Relaxed structures: Ti5C2N3

The amount of Hf in Ti5C2N3 was varied, by putting it in place of one Ti atom (next to 2 C and 4 N) in cells of 20 and 10 atoms. In each cell the atoms and the lattice relaxed.

Hf substituting for Ti (next to 2 C and 4 N) in Ti5C2N3 (I4/mmm), 10% Hf, relaxed in PBEsol (VASP):
20
Lattice="-3.0216 3.0216 0 -3.0216 -3.0216 0 1.5108 1.5108 10.7172" pbc="T T T"
N -1.511 -1.511 0
Ti -3.022 0 0
Hf 0 0 0
N -1.511 1.511 0
Ti -1.511 -1.511 2.207
C -3.022 0 2.172
C 0 0 2.216
Ti -1.511 1.511 2.204
N -1.511 -1.511 4.301
Ti -3.022 0 4.296
Ti 0 0 4.313
N -1.511 1.511 4.309
Ti -1.511 -1.511 6.404
N -3.022 0 6.408
N 0 0 6.416
Ti -1.511 1.511 6.421
C -1.511 -1.511 8.501
Ti -3.022 0 8.514
Ti 0 0 8.51
C -1.511 1.511 8.545

Hf substituting for Ti (next to 2 C and 4 N) in Ti5C2N3 (I4/mmm), 20% Hf, relaxed in PBEsol (VASP):
10
Lattice="0 -3.0465 0 -3.0465 0 0 1.5232 -1.5232 -10.8128" pbc="T T T"
C -1.523 -1.523 -8.559
Ti 0 -3.046 -8.531
N 0 -3.046 -6.459
Ti -1.523 -1.523 -6.454
Ti 0 -3.046 -4.359
N -1.523 -1.523 -4.354
C 0 -3.046 -2.254
Ti -1.523 -1.523 -2.282
N -1.523 -1.523 0
Hf 0 0 0
